Relaxed structures: Pt2NiAl3

One point defect at a time was put into Pt2NiAl3: Pt vacancy (next to 5 Al and 3 Ni); Al interstitial. The perfect cell has 24 atoms. Its lattice was held, and the atoms relaxed.

A neutral Pt vacancy (next to 5 Al and 3 Ni) in Pt2NiAl3 (R3m), 24-atom cell, relaxed in r2SCAN:
{"group": "R3m", "cell": {"a": 8.094, "c": 20.871}, "sites": [["Al", "3a", 0, 0, 0.1286], ["Al", "3a", 0, 0, 0.3717], ["Al", "3a", 0, 0, 0.6017], ["Al", "9b", 0.0034, 0.5017, 0.3802], ["Al", "9b", 0.0043, 0.5021, 0.6177], ["Al", "9b", 0.0337, 0.5169, 0.1333], ["Ni", "3a", 0, 0, 0.8818], ["Ni", "9b", 0.181, 0.362, 0.2077], ["Pt", "3a", 0, 0, 0.0038], ["Pt", "9b", 0.0039, 0.502, 0.4986], ["Pt", "9b", 0.1678, 0.3356, 0.3338]]}

A neutral Pt vacancy (next to 5 Al and 3 Ni) in Pt2NiAl3 (R3m), 24-atom cell, relaxed in PBEsol:
{"group": "R3m", "cell": {"a": 8.068, "c": 20.876}, "sites": [["Al", "3a", 0, 0, 0.1285], ["Al", "3a", 0, 0, 0.3703], ["Al", "3a", 0, 0, 0.9018], ["Al", "9b", 0.1692, 0.3385, 0.453], ["Al", "9b", 0.1693, 0.3387, 0.2165], ["Al", "9b", 0.1872, 0.3744, 0.6982], ["Ni", "3a", 0, 0, 0.6175], ["Ni", "9b", 0.0207, 0.5103, 0.6251], ["Pt", "3a", 0, 0, 0.4954], ["Pt", "9b", 0.003, 0.5015, 0.5002], ["Pt", "9b", 0.1699, 0.3399, 0.3352]]}

A neutral Al interstitial in Pt2NiAl3 (R3m), 24-atom cell, relaxed in r2SCAN:
25
Lattice="-4.047 7.0097 0 -4.047 -7.0097 0 4.047 -2.3366 6.957" pbc="T T T"
Al -3.884 -4.579 0.902
Al -5.951 -1.099 0.862
Al -1.825 -1.086 0.857
Al -3.877 2.468 0.857
Al -1.832 -3.395 2.519
Al -3.909 0.08 2.506
Al 0.171 0.063 2.53
Al -1.883 3.622 2.53
Pt -3.878 -4.576 3.383
Pt -5.894 -1.066 3.378
Pt -1.902 -1.066 3.396
Pt -3.898 2.39 3.396
Ni -1.906 -5.727 4.348
Ni -3.89 -2.292 4.348
Al -1.816 1.288 4.277
Ni 0.142 -2.255 4.378
Ni -3.849 0.114 5.224
Al 0.122 -4.478 5.909
Al -1.794 -1.16 5.909
Al 2.112 -1.117 5.872
Al 0.212 2.459 5.931
Pt -1.831 -5.773 6.868
Pt -3.892 -2.204 6.868
Pt 0.167 -2.24 6.941
Pt -1.875 1.254 6.852

A neutral Al interstitial in Pt2NiAl3 (R3m), 24-atom cell, relaxed in PBEsol:
25
Lattice="-4.0339 6.9869 0 -4.0339 -6.9869 0 4.0339 -2.329 6.9587" pbc="T T T"
Al -3.867 -4.562 0.906
Al -5.935 -1.098 0.867
Al -1.816 -1.086 0.86
Al -3.866 2.464 0.86
Al -1.825 -3.382 2.534
Al -3.898 0.078 2.506
Al 0.173 0.061 2.538
Al -1.878 3.613 2.538
Pt -3.864 -4.56 3.381
Pt -5.872 -1.061 3.379
Pt -1.899 -1.06 3.397
Pt -3.884 2.379 3.397
Al -1.808 1.285 4.283
Ni -1.901 -5.71 4.353
Ni -3.879 -2.285 4.353
Ni 0.143 -2.246 4.379
Ni -3.839 0.113 5.224
Al 0.111 -4.453 5.895
Al -1.784 -1.171 5.895
Al 2.097 -1.118 5.858
Al 0.222 2.457 5.918
Pt -1.871 1.249 6.849
Pt -1.821 -5.758 6.872
Pt -3.88 -2.191 6.872
Pt 0.167 -2.232 6.951
